Relaxed structures: RhPdNi2Ge2

In RhPdNi2Ge2, every Ge atom was replaced by Si, Ga or Sn. Each began in the structure of RhPdNi2Ge2, and the atoms and the lattice relaxed within its symmetry.

RhPdNi2Ge2 (P4mm), relaxed in BEEF-vdW (VASP):
{"group": "P4mm", "cell": {"a": 3.602, "c": 6.36}, "sites": [["Ge", "1a", 0, 0, 0.7496], ["Ge", "1b", 0.5, 0.5, 0.2504], ["Ni", "2c", 0, 0.5, 0.0002], ["Pd", "1b", 0.5, 0.5, 0.6412], ["Rh", "1a", 0, 0, 0.3594]]}

RhPdNi2Si2 (P4mm), relaxed in PBEsol (VASP):
{"group": "P4mm", "cell": {"a": 3.465, "c": 6.076}, "sites": [["Ni", "2c", 0, 0.5, 0.0002], ["Pd", "1b", 0.5, 0.5, 0.6384], ["Rh", "1a", 0, 0, 0.3625], ["Si", "1a", 0, 0, 0.7514], ["Si", "1b", 0.5, 0.5, 0.2484]]}

RhPdNi2Si2 (P4mm), relaxed in BEEF-vdW (VASP):
{"group": "P4mm", "cell": {"a": 3.516, "c": 6.17}, "sites": [["Ni", "2c", 0, 0.5, 0.0001], ["Pd", "1b", 0.5, 0.5, 0.6377], ["Rh", "1a", 0, 0, 0.3633], ["Si", "1a", 0, 0, 0.7519], ["Si", "1b", 0.5, 0.5, 0.2478]]}

RhPdNi2Ga2 (P4mm), relaxed in PBEsol (VASP):
{"group": "P4mm", "cell": {"a": 3.536, "c": 6.254}, "sites": [["Ga", "1a", 0, 0, 0.7372], ["Ga", "1b", 0.5, 0.5, 0.2626], ["Ni", "2c", 0, 0.5, 0.0013], ["Pd", "1b", 0.5, 0.5, 0.6565], ["Rh", "1a", 0, 0, 0.3423]]}

RhPdNi2Ga2 (P4mm), relaxed in BEEF-vdW (VASP):
{"group": "P4mm", "cell": {"a": 3.602, "c": 6.406}, "sites": [["Ga", "1a", 0, 0, 0.7381], ["Ga", "1b", 0.5, 0.5, 0.2616], ["Ni", "2c", 0, 0.5, 0.0013], ["Pd", "1b", 0.5, 0.5, 0.6542], ["Rh", "1a", 0, 0, 0.3446]]}

RhPdNi2Sn2 (P4mm), relaxed in PBEsol (VASP):
{"group": "P4mm", "cell": {"a": 3.734, "c": 6.581}, "sites": [["Ni", "2c", 0, 0.5, 0.0005], ["Pd", "1b", 0.5, 0.5, 0.6565], ["Rh", "1a", 0, 0, 0.3429], ["Sn", "1a", 0, 0, 0.7404], ["Sn", "1b", 0.5, 0.5, 0.2601]]}

RhPdNi2Sn2 (P4mm), relaxed in BEEF-vdW (VASP):
{"group": "P4mm", "cell": {"a": 3.802, "c": 6.757}, "sites": [["Ni", "2c", 0, 0.5, 0.0005], ["Pd", "1b", 0.5, 0.5, 0.6537], ["Rh", "1a", 0, 0, 0.346], ["Sn", "1a", 0, 0, 0.7414], ["Sn", "1b", 0.5, 0.5, 0.259]]}

RhPdNi2Si2 (P4mm), held on the lattice of RhPdNi2Ge2, relaxed in r2SCAN (VASP):
{"group": "P4mm", "cell": {"a": 3.56, "c": 6.241}, "sites": [["Ni", "2c", 0, 0.5, 0.0002], ["Pd", "1b", 0.5, 0.5, 0.6371], ["Rh", "1a", 0, 0, 0.3638], ["Si", "1a", 0, 0, 0.7532], ["Si", "1b", 0.5, 0.5, 0.2465]]}

RhPdNi2Si2 (P4mm), held on the lattice of RhPdNi2Ge2, relaxed in PBEsol (VASP):
{"group": "P4mm", "cell": {"a": 3.537, "c": 6.234}, "sites": [["Ni", "2c", 0, 0.5, 0.0002], ["Pd", "1b", 0.5, 0.5, 0.6372], ["Rh", "1a", 0, 0, 0.3636], ["Si", "1a", 0, 0, 0.7519], ["Si", "1b", 0.5, 0.5, 0.2477]]}

RhPdNi2Si2 (P4mm), held on the lattice of RhPdNi2Ge2, relaxed in BEEF-vdW (VASP):
{"group": "P4mm", "cell": {"a": 3.602, "c": 6.36}, "sites": [["Ni", "2c", 0, 0.5, 0.0002], ["Pd", "1b", 0.5, 0.5, 0.6364], ["Rh", "1a", 0, 0, 0.3647], ["Si", "1a", 0, 0, 0.7529], ["Si", "1b", 0.5, 0.5, 0.2467]]}
